Relaxed structures: GeSi5

In GeSi5, every Ge atom was replaced by C or Sn. Each began in the structure of GeSi5, and the atoms and the lattice relaxed within its symmetry.

SnSi5 (Imm2), held on the lattice of GeSi5, relaxed in PBEsol (GPAW):
{"group": "Imm2", "cell": {"a": 3.876, "b": 11.618, "c": 5.475}, "sites": [["Si", "2b", 0, 0.5, 0.7158], ["Si", "4d", 0, 0.1785, 0.7667], ["Si", "4d", 0, 0.3309, 0.4991], ["Sn", "2a", 0, 0, 0.5026]]}
